Relaxed structures: Ag2HgSiSe2Te2

One point defect at a time was put into Ag2HgSiSe2Te2: Se-on-Si antisite; Ag interstitial; Cu interstitial. The perfect cell has 32 atoms. Its lattice was held, and the atoms relaxed.

A neutral Se-on-Si antisite in Ag2HgSiSe2Te2 (C2), 32-atom cell, relaxed in r2SCAN:
32
Lattice="2.6236 6.1029 -5.4694 -2.6236 6.1029 5.4694 13.5855 0 0.0999" pbc="T T T"
Ag 5.146 6.067 -3.857
Se 10.395 4.571 -3.501
Se 3.104 7.709 -3.466
Se 8.105 3.624 -2.685
Si 1.312 6.51 -2.735
Se 5.814 4.571 -1.869
Se 13.105 7.709 -1.904
Ag 11.063 6.067 -1.512
Ag 4.258 8.998 -1.494
Ag 3.91 2.79 -1.392
Te 9.184 1.794 -0.915
Te 2.178 4.955 -0.886
Te 8.904 7.78 -0.875
Te 2.311 11.041 -0.927
Hg 6.514 6.474 -0.125
Hg 0.087 9.654 0.001
Hg 13.498 3.551 0.099
Hg 7.071 0.371 0.225
Te 4.682 1.677 0.975
Te 11.275 4.938 1.027
Te 4.402 7.896 1.015
Te 11.408 11.058 0.986
Ag 9.676 8.893 1.492
Ag 9.328 2.895 1.593
Ag 2.517 5.9 1.699
Se 7.254 4.507 2.024
Se 0.476 7.621 1.975
Si -1.312 6.432 2.735
Si 5.481 3.296 2.785
Se 3.708 4.507 3.546
Se 10.486 7.621 3.595
Ag 8.445 5.9 3.87

A neutral Se-on-Si antisite in Ag2HgSiSe2Te2 (C2), 32-atom cell, relaxed in PBEsol:
32
Lattice="2.6112 6.0622 -5.4438 -2.6112 6.0622 5.4438 13.3405 0 0.0129" pbc="T T T"
Ag 5.078 6.032 -3.87
Se 10.254 4.544 -3.522
Se 3.11 7.678 -3.459
Se 7.976 3.603 -2.715
Si 1.306 6.478 -2.722
Se 12.842 7.678 -1.972
Se 5.698 4.544 -1.909
Ag 10.874 6.032 -1.561
Ag 4.166 8.948 -1.48
Ag 3.846 2.783 -1.399
Te 9.031 1.759 -0.952
Te 2.179 4.927 -0.875
Te 8.765 7.711 -0.911
Te 2.291 10.96 -0.91
Hg 6.413 6.378 -0.121
Hg 13.272 3.505 0.017
Hg 0.068 9.568 -0.004
Hg 6.928 0.316 0.134
Te 4.575 1.649 0.923
Te 11.05 4.898 0.922
Te 11.161 10.989 0.888
Te 4.309 7.821 0.965
Ag 9.495 8.845 1.411
Ag 9.175 2.886 1.492
Ag 2.452 5.882 1.666
Se 7.155 4.487 1.959
Se 0.485 7.594 1.958
Si 5.365 3.274 2.728
Si -1.306 6.392 2.722
Se 3.575 4.487 3.497
Se 10.244 7.594 3.499
Ag 8.277 5.882 3.791

A neutral Ag interstitial in Ag2HgSiSe2Te2 (C2), 32-atom cell, relaxed in r2SCAN:
33
Lattice="2.6236 6.1029 -5.4694 -2.6236 6.1029 5.4694 13.5855 0 0.0999" pbc="T T T"
Ag 5.244 5.955 -3.898
Se 9.928 4.467 -3.437
Se 3.138 7.566 -3.308
Si 8.098 3.315 -2.705
Si 14.852 6.368 -2.662
Se 6.305 4.541 -1.997
Se 13.072 7.586 -1.927
Ag 10.924 6.07 -1.653
Ag 4.299 2.905 -1.581
Ag 4.224 9.104 -1.45
Te 2.274 4.906 -0.968
Te 2.149 10.965 -0.978
Te 9.024 1.841 -0.862
Te 8.986 7.93 -0.848
Ag 1.973 1.837 -0.389
Hg 6.91 0.217 -0.003
Hg 6.8 6.426 0.095
Hg 13.519 9.495 0.105
Hg 0.142 3.748 0.578
Te 4.681 1.747 0.941
Te 11.25 4.965 0.905
Te 11.325 11.034 0.927
Te 4.554 7.881 0.974
Ag 9.446 2.95 1.643
Ag 2.514 6.008 1.569
Ag 9.474 9.049 1.658
Se 0.444 7.589 1.999
Se 7.31 4.506 2.065
Si 5.483 3.339 2.778
Si 12.157 6.406 2.761
Se 3.652 4.536 3.421
Se 10.495 7.661 3.613
Ag 8.37 6.094 3.859

A neutral Ag interstitial in Ag2HgSiSe2Te2 (C2), 32-atom cell, relaxed in PBEsol:
33
Lattice="2.6112 6.0622 -5.4438 -2.6112 6.0622 5.4438 13.3405 0 0.0129" pbc="T T T"
Ag 5.16 5.932 -3.916
Se 9.807 4.444 -3.475
Se 3.141 7.549 -3.304
Si 7.965 3.286 -2.74
Si 14.601 6.338 -2.747
Se 6.15 4.509 -2.037
Se 12.805 7.546 -1.998
Ag 10.708 6.041 -1.701
Ag 4.227 2.864 -1.559
Ag 4.168 9.045 -1.446
Te 2.273 4.856 -0.986
Te 2.141 10.882 -0.964
Te 8.875 1.817 -0.889
Te 8.832 7.863 -0.858
Ag 1.895 1.803 -0.438
Hg 6.769 0.198 -0.042
Hg 6.657 6.331 0.034
Hg 13.293 9.401 0.018
Hg 0.174 3.764 0.605
Te 11.037 4.937 0.802
Te 11.112 10.954 0.813
Te 4.572 1.722 0.912
Te 4.441 7.799 0.921
Ag 2.441 5.942 1.507
Ag 9.304 2.949 1.551
Ag 9.322 9.014 1.581
Se 7.217 4.484 2.005
Se 0.468 7.551 1.985
Si 5.376 3.324 2.737
Si 11.923 6.376 2.676
Se 3.529 4.527 3.368
Se 10.249 7.635 3.533
Ag 8.179 6.064 3.789

A neutral Cu interstitial in Ag2HgSiSe2Te2 (C2), 32-atom cell, relaxed in r2SCAN:
33
Lattice="2.6236 6.1029 -5.4694 -2.6236 6.1029 5.4694 13.5855 0 0.0999" pbc="T T T"
Ag 5.257 5.894 -3.722
Se 3.197 7.515 -3.365
Se 9.986 4.496 -3.328
Cu 2.231 3.818 -2.943
Si 8.205 3.263 -2.637
Si 1.401 6.328 -2.602
Se 6.37 4.413 -1.897
Se 13.112 7.497 -1.914
Ag 4.26 2.813 -1.486
Ag 4.131 9.048 -1.491
Ag 10.986 5.966 -1.421
Te 2.351 11.105 -0.882
Te 9.122 1.706 -0.837
Te 9.054 7.895 -0.809
Hg 13.371 9.871 -0.679
Te 2.345 4.971 -0.639
Hg 6.871 0.271 0.068
Hg 6.88 6.344 0.077
Hg 0.106 3.383 0.164
Te 4.634 1.706 1.016
Te 4.686 7.896 0.967
Te 11.439 4.876 1.072
Te 11.398 10.982 1.099
Ag 9.49 2.898 1.627
Ag 9.43 9.01 1.687
Se 0.44 7.749 1.853
Se 7.366 4.46 2.096
Ag 2.706 6.462 2.249
Si 5.534 3.292 2.805
Si -1.224 6.453 2.756
Se 3.697 4.439 3.558
Se 10.553 7.629 3.613
Ag 8.559 5.924 3.913

A neutral Cu interstitial in Ag2HgSiSe2Te2 (C2), 32-atom cell, relaxed in PBEsol:
33
Lattice="2.6112 6.0622 -5.4438 -2.6112 6.0622 5.4438 13.3405 0 0.0129" pbc="T T T"
Ag 5.138 5.832 -3.69
Se 3.177 7.496 -3.372
Se 9.859 4.503 -3.334
Cu 2.32 3.862 -3.036
Si 8.078 3.235 -2.662
Si 1.375 6.33 -2.558
Se 6.22 4.363 -1.902
Se 12.853 7.529 -1.924
Ag 4.17 2.755 -1.494
Ag 4.049 9.004 -1.514
Ag 10.818 5.959 -1.441
Te 8.979 1.651 -0.876
Te 2.364 11.057 -0.861
Te 8.895 7.831 -0.841
Te 2.338 4.913 -0.651
Hg 13.162 9.87 -0.66
Hg 6.727 0.23 0.017
Hg 0.099 3.349 0.102
Hg 6.763 6.247 0.05
Te 4.606 7.847 0.889
Te 4.501 1.655 0.969
Te 11.211 4.811 0.986
Te 11.117 10.927 1.056
Ag 9.314 2.843 1.533
Ag 9.22 8.956 1.603
Se 0.455 7.707 1.803
Se 7.278 4.427 2.052
Ag 2.663 6.363 2.057
Si 5.411 3.266 2.735
Si -1.214 6.421 2.73
Se 3.563 4.433 3.481
Se 10.293 7.583 3.501
Ag 8.4 5.847 3.899
